Orthorhombic ErFe2Co2B from first principles

The starting structure is Materials Project mp-1225877.

Method
VASP relaxed the atoms and the lattice in PBE, with PBE PAW potentials (B, Fe_pv, Co, Er_3), a 520 eV cutoff, Gaussian smearing of 0.1 eV and 6×6×4 k-points along the computed cell's own vectors. The spins are collinear and spin–orbit coupling is left out, so no moment has an orbital part. An atom's moment is the part within a sphere round it, so the atoms' moments needn't add up to the cell's. In a test, such moments on V to Ni lay typically 0.2 to 0.4 μB from measured ordered moments. In a test, a search of spin orders like the one below ended with antiparallel spins for three in four known antiferromagnets, and with parallel ones for seven in eight ferromagnets.

Computing times, on virtual CPUs of a shared Intel Xeon server
Method | k-points | Work | Runs | Total CPU time
PBE (VASP) | 6×6×4 | 1 cell of 12 atoms, relaxed | 7 | 26 h
A total includes any relaxation, mostly from another method's geometry, and further runs for band edges, spin states, other properties or references, whose cells and meshes can differ.

The 4f electrons of Er are frozen in the core, as in Er³⁺, so no computed moment includes theirs. By Hund's rules the free ion has 9 μB, from spin and orbit together, and a crystal's field can lower that. The PBE formation energy is against the pure elements, each relaxed by the same method, and has no fitted corrections. In a test on known compounds, such values lay typically 0.05 eV per atom from measured enthalpies, and over 0.18 in one case of ten. It doesn't show whether the crystal is stable against other compounds.

Results
Property | Method and value
Net spin moment of the 12-atom cell, without the 4f electrons of Er | PBE gives 11.67 μB
Formation energy | PBE gives −0.282 eV/atom
Volume | PBE gives 12.52 Å³ per atom

In PBE the state given has parallel spins, and no gap or one of under 0.1 eV. Its spins started with sizes of 3 μB on Fe and 2.5 μB on Co. The crystal was first relaxed from a start with parallel spins, and two other patterns of signs were then tried at that geometry. The first state is the one given. The nearest other had antiparallel spins that cancel, and lay 22 meV per atom of Co or Fe above it. An order that wasn't tried may lie lower. The relaxation kept the symmetry of the atoms and their starting spins. Any distortions of under 0.02 Å were then averaged out.

Structure
The crystal is orthorhombic, Cmm2 (No. 35), with a = 5.050 Å, b = 8.576 Å, c = 6.938 Å. These and the sites are of the conventional cell, and the computed one has 12 atoms.

Element | Site | Position | Spin moment in PBE, without the 4f electrons of Er (μB)
B | 4e | 0, 0.1698, 0.5019 | −0.09
Fe | 2a | 0, 0, 0.7165 | 2.06
Fe | 4c | 1/4, 1/4, 0.2842 | 1.92
Fe | 2a | 0, 0, 0.2865 | 1.96
Co | 4e | 0, 0.1630, 0.9997 | 1.61
Co | 4c | 1/4, 1/4, 0.7112 | 0.79
Er | 2b | 0, 1/2, 0.9982 | −0.32
Er | 2b | 0, 1/2, 0.5046 | −0.33